Crystal record: BeHg3TeS3 (Amm2)

BeHg3TeS3 was built from BeHg3Te4 (Amm2; itself made from HgTe by substitution) by replacing 75% of the Te by S in an ordered pattern.

We optimised the atoms and lattice with plane-wave r2SCAN in VASP, keeping the symmetry. We then ran the hybrid HSE06 (VASP) on the result. For comparison we relaxed it with PBEsol (VASP).

Computing times, on virtual CPUs of a shared Intel Xeon server
Method | k-points | One run
r2SCAN (VASP) | 6×4×4 | not given
r2SCAN (GPAW) | 6×4×4 | 6.6 min on 8 CPUs
PBEsol (VASP) | 6×4×4 | not given
mBEEF (VASP) | 6×4×4 | not given
r2SCAN50 (VASP) | 3×2×2 | not given
HSE06 (VASP) | 3×2×2 | not given
One run is the wall time to compute the 8-atom cell from scratch, at fixed geometry with those k-points, plus any analysis of its bands, orbitals and charges, which differs between methods.

Spin-orbit coupling is left out of the properties listed below, though the crystal holds Hg and Te. The formation energy's elemental references include the S8 molecule.

The crystal is orthorhombic (Amm2). Its primitive cell in extended XYZ format, in Å:
8
Lattice="4.1742 0 0 0 4.0873 5.864 0 -4.0873 5.864" pbc="T T T"
Be 2.087 0 0.227
S 2.087 2.285 7.178
S 0 0 4.44
S 2.087 -2.285 7.178
Te 0 0 10.529
Hg 0 -2.074 8.693
Hg 2.087 0 5.836
Hg 0 2.074 8.693

Property | Method and value
Band gap (eV) | r2SCAN gives 0.31, HSE06 gives 0.86, PBEsol gives 0.00
Formation energy (eV/atom) | r2SCAN gives −0.331, PBEsol gives −0.281
Volume per atom (Å³) | r2SCAN gives 25.01, PBEsol gives 24.38
Bulk modulus (GPa) | PBEsol gives 59
Harmonic-mean electron mass (m_e) | r2SCAN gives 0.061

In r2SCAN the gap is direct; the valence edge is mainly S p and Te p; the conduction edge is mainly Hg s and S s. In GPAW, r2SCAN gives a band gap of 0.39 eV and a formation energy of −0.377 eV/atom. r2SCAN50 typically makes a semiconductor's gap 2.2 eV too wide. The hybrid r2SCAN50 in the program VASP disagrees on the band gap, giving 3.22 eV.

At 0 K, PBEsol finds no imaginary vibration at the zone centre. Its r2SCAN energy of mixing from BeHg3Te4 and BeHg3S4 in the Amm2 structure is −12 meV/atom.